Hexagonal Ta2CB from first principles

This crystal was derived from Ta2CN (P3m1; itself made from TaN by substitution) by replacing N by B.

Method
We optimised the atoms and lattice with plane-wave r2SCAN in our DFT code, keeping the symmetry. For comparison we relaxed it with the hybrid HSE06 (our DFT code).

Computing times, on virtual CPUs of a shared AMD EPYC server
Method | k-points | One run
r2SCAN (our DFT code) | 14×14×7 | 26 s on 1 CPU
MS1 (VASP) | 14×14×7 | not given
r2SCAN+D3(BJ) (our DFT code) | 14×14×7 | 15 s on 1 CPU
HSE06 (our DFT code) | 11×11×6 | 44 s on 2 CPUs
HSE03 (our DFT code) | 11×11×6 | 43 s on 2 CPUs
One run is the wall time to compute the 4-atom cell from scratch, at fixed geometry with those k-points, plus any analysis of its bands, orbitals and charges, which differs between methods.

The cell's proportions changed by 54% as it relaxed. The formation energy's elemental references include diamond-cubic C. The plasma energy is the unscreened one, from the bands' slopes on the Fermi surface, which was sampled on a fine grid of its own, and not on the k-mesh. It is not the plasmon's energy, which is shifted by transitions between bands. Among metals that have been measured, Drude fits to optical data mostly come within 10% of such values for simple and noble metals. They are up to about 40% lower for transition metals and their compounds, and lower still for strongly correlated ones. The mean over directions is a root mean square, and can be far from the value in any one direction: here the values in the basal plane and along c differ by a factor of up to 2.0. Spin-orbit coupling can matter with Ta: in tests on metals with 5d elements, it lowered the plasma energy by 5% typically and 17% at most. The resistivity is only the part that phonons cause in a perfect, ordered crystal, by the Boltzmann equation with harmonic phonons and no thermal expansion. In tests, half of 74 compounds measured 1.1 to 2 times r2SCAN's value, or 1.2 to 2.1 times PBEsol's, in part from their defects. A quarter measured more, carbides often several times as much, and a few about a third less than was computed. Spin-orbit coupling is left out, and can matter with Ta: in tests with Ta, W, Re, Ir and Pt, leaving it out put the resistivity 4 to 36% low. The mean over directions is the inverse of the mean conductivity, and is near a polycrystal's value. HSE06 tends to make a metal's bands too wide and its moments too large, so a GGA is often nearer to measurement.

Structure
The crystal is hexagonal, P-6m2 (No. 187), with a = 3.763 Å, c = 4.454 Å. Its sites are C 1f (2/3, 1/3, 1/2); B 1c (1/3, 2/3, 0); Ta 1d (1/3, 2/3, 1/2), 1e (2/3, 1/3, 0).

Properties
Property | Method and value
Formation energy (eV/atom) | r2SCAN gives −0.449, HSE06 gives −0.420
Volume per atom (Å³) | r2SCAN gives 13.66, HSE06 gives 13.57
Resistivity from phonons at 300 K (mean over directions), in μΩ cm | r2SCAN gives 15.9
Drude plasma energy (mean over directions), in eV | r2SCAN gives 4.48

It has no band gap in r2SCAN, and the states at the Fermi level are mainly Ta d. It has none in HSE06 or HSE03 either. MS1 in the program VASP disagrees on the formation energy, giving −0.237 eV/atom. The machine-learned potential MACE-MPA-0 disagrees on the formation energy, giving −0.265 eV/atom.

Stability
At 0 K, r2SCAN finds no imaginary vibration in a supercell of 192 atoms.